Relaxed structures: InAl4PAs4

Biaxial strain was applied to InAl4PAs4 in the (0001) plane. Positive strain is tensile. Indices refer to the conventional cell of the ordered crystal (R3m). The atoms and the rest of the lattice relaxed, so that the only stress is the imposed one.

InAl4PAs4 (R3m), +1% biaxial strain in the (0001) plane, relaxed in r2SCAN (VASP):
{"group": "R3m", "cell": {"a": 4.082, "c": 49.386}, "sites": [["Al", "3a", 0, 0, 0.1984], ["Al", "3a", 0, 0, 0.4036], ["Al", "3a", 0, 0, 0.5975], ["Al", "3a", 0, 0, 0.7993], ["As", "3a", 0, 0, 0.0544], ["As", "3a", 0, 0, 0.2482], ["As", "3a", 0, 0, 0.6469], ["As", "3a", 0, 0, 0.8491], ["In", "3a", 0, 0, 0.001], ["P", "3a", 0, 0, 0.4517]]}

InAl4PAs4 (R3m), +1% biaxial strain in the (0001) plane, relaxed in PBEsol (VASP):
{"group": "R3m", "cell": {"a": 4.082, "c": 49.318}, "sites": [["Al", "3a", 0, 0, 0.2009], ["Al", "3a", 0, 0, 0.4025], ["Al", "3a", 0, 0, 0.5965], ["Al", "3a", 0, 0, 0.8016], ["As", "3a", 0, 0, 0.151], ["As", "3a", 0, 0, 0.3529], ["As", "3a", 0, 0, 0.7517], ["As", "3a", 0, 0, 0.9457], ["In", "3a", 0, 0, 0.9989], ["P", "3a", 0, 0, 0.5483]]}

InAl4PAs4 (R3m), +2% biaxial strain in the (0001) plane, relaxed in r2SCAN (VASP):
{"group": "R3m", "cell": {"a": 4.122, "c": 49.15}, "sites": [["Al", "3a", 0, 0, 0.2009], ["Al", "3a", 0, 0, 0.4026], ["Al", "3a", 0, 0, 0.5966], ["Al", "3a", 0, 0, 0.8017], ["As", "3a", 0, 0, 0.1508], ["As", "3a", 0, 0, 0.3529], ["As", "3a", 0, 0, 0.7516], ["As", "3a", 0, 0, 0.9455], ["In", "3a", 0, 0, 0.9992], ["P", "3a", 0, 0, 0.5483]]}

InAl4PAs4 (R3m), +2% biaxial strain in the (0001) plane, relaxed in PBEsol (VASP):
{"group": "R3m", "cell": {"a": 4.123, "c": 49.056}, "sites": [["Al", "3a", 0, 0, 0.201], ["Al", "3a", 0, 0, 0.4026], ["Al", "3a", 0, 0, 0.5966], ["Al", "3a", 0, 0, 0.8018], ["As", "3a", 0, 0, 0.1508], ["As", "3a", 0, 0, 0.3527], ["As", "3a", 0, 0, 0.7515], ["As", "3a", 0, 0, 0.9455], ["In", "3a", 0, 0, 0.9992], ["P", "3a", 0, 0, 0.5482]]}

InAl4PAs4 (R3m), +3% biaxial strain in the (0001) plane, relaxed in r2SCAN (VASP):
{"group": "R3m", "cell": {"a": 4.163, "c": 48.922}, "sites": [["Al", "3a", 0, 0, 0.1982], ["Al", "3a", 0, 0, 0.4033], ["Al", "3a", 0, 0, 0.5973], ["Al", "3a", 0, 0, 0.7991], ["As", "3a", 0, 0, 0.0546], ["As", "3a", 0, 0, 0.2486], ["As", "3a", 0, 0, 0.6473], ["As", "3a", 0, 0, 0.8493], ["In", "3a", 0, 0, 0.0006], ["P", "3a", 0, 0, 0.4518]]}

InAl4PAs4 (R3m), +3% biaxial strain in the (0001) plane, relaxed in PBEsol (VASP):
{"group": "R3m", "cell": {"a": 4.163, "c": 48.804}, "sites": [["Al", "3a", 0, 0, 0.1981], ["Al", "3a", 0, 0, 0.4032], ["Al", "3a", 0, 0, 0.5973], ["Al", "3a", 0, 0, 0.7988], ["As", "3a", 0, 0, 0.0546], ["As", "3a", 0, 0, 0.2486], ["As", "3a", 0, 0, 0.6475], ["As", "3a", 0, 0, 0.8493], ["In", "3a", 0, 0, 0.0006], ["P", "3a", 0, 0, 0.4519]]}

InAl4PAs4 (R3m), +3% biaxial strain in the (0001) plane, other dimensions held, relaxed in r2SCAN (VASP):
{"group": "R3m", "cell": {"a": 4.163, "c": 49.631}, "sites": [["Al", "3a", 0, 0, 0.1984], ["Al", "3a", 0, 0, 0.4034], ["Al", "3a", 0, 0, 0.5975], ["Al", "3a", 0, 0, 0.7992], ["As", "3a", 0, 0, 0.0544], ["As", "3a", 0, 0, 0.2484], ["As", "3a", 0, 0, 0.6471], ["As", "3a", 0, 0, 0.8492], ["In", "3a", 0, 0, 0.0007], ["P", "3a", 0, 0, 0.4516]]}

InAl4PAs4 (R3m), +3% biaxial strain in the (0001) plane, other dimensions held, relaxed in PBEsol (VASP):
{"group": "R3m", "cell": {"a": 4.163, "c": 49.589}, "sites": [["Al", "3a", 0, 0, 0.1983], ["Al", "3a", 0, 0, 0.4034], ["Al", "3a", 0, 0, 0.5975], ["Al", "3a", 0, 0, 0.799], ["As", "3a", 0, 0, 0.0544], ["As", "3a", 0, 0, 0.2485], ["As", "3a", 0, 0, 0.6473], ["As", "3a", 0, 0, 0.8491], ["In", "3a", 0, 0, 0.0008], ["P", "3a", 0, 0, 0.4517]]}
